Relaxed structures: Mg2Sn

In Mg2Sn, every Sn atom was replaced by Cd or Sb. Each began in the structure of Mg2Sn, and the atoms and the lattice relaxed within its symmetry.

Mg2Cd (Fm-3m), relaxed in PBEsol (VASP):
{"group": "Fm-3m", "cell": {"a": 6.661}, "sites": [["Cd", "4a", 0, 0, 0], ["Mg", "8c", 0.25, 0.25, 0.25]]}

Mg2Cd (Fm-3m), relaxed in PBE (Quantum ESPRESSO):
{"group": "Fm-3m", "cell": {"a": 6.743}, "sites": [["Cd", "4a", 0, 0, 0], ["Mg", "8c", 0.25, 0.25, 0.25]]}

Mg2Cd (Fm-3m), relaxed in r2SCAN (GPAW):
{"group": "Fm-3m", "cell": {"a": 6.696}, "sites": [["Cd", "4a", 0, 0, 0], ["Mg", "8c", 0.25, 0.25, 0.25]]}

Mg2Cd (Fm-3m), relaxed in LDA (CP2K):
{"group": "Fm-3m", "cell": {"a": 6.633}, "sites": [["Cd", "4a", 0, 0, 0], ["Mg", "8c", 0.25, 0.25, 0.25]]}

Mg2Sb (Fm-3m), unstable to distortion according to a learned potential, relaxed in PBE (Quantum ESPRESSO):
{"group": "Fm-3m", "cell": {"a": 6.936}, "sites": [["Mg", "8c", 0.25, 0.25, 0.25], ["Sb", "4a", 0, 0, 0]]}

Mg2Sb (Fm-3m), unstable to distortion according to a learned potential, relaxed in r2SCAN (GPAW):
{"group": "Fm-3m", "cell": {"a": 6.862}, "sites": [["Mg", "8c", 0.25, 0.25, 0.25], ["Sb", "4a", 0, 0, 0]]}

Mg2Sb (Fm-3m), unstable to distortion according to a learned potential, relaxed in LDA (CP2K):
{"group": "Fm-3m", "cell": {"a": 6.925}, "sites": [["Mg", "8c", 0.25, 0.25, 0.25], ["Sb", "4a", 0, 0, 0]]}

Mg2Cd (Fm-3m), held on the lattice of Mg2Sn, relaxed in PBEsol (VASP):
{"group": "Fm-3m", "cell": {"a": 6.742}, "sites": [["Cd", "4a", 0, 0, 0], ["Mg", "8c", 0.25, 0.25, 0.25]]}

Mg2Cd (Fm-3m), held on the lattice of Mg2Sn, relaxed in PBE (Quantum ESPRESSO):
{"group": "Fm-3m", "cell": {"a": 6.808}, "sites": [["Cd", "4a", 0, 0, 0], ["Mg", "8c", 0.25, 0.25, 0.25]]}

Mg2Cd (Fm-3m), held on the lattice of Mg2Sn, relaxed in r2SCAN (GPAW):
{"group": "Fm-3m", "cell": {"a": 6.758}, "sites": [["Cd", "4a", 0, 0, 0], ["Mg", "8c", 0.25, 0.25, 0.25]]}
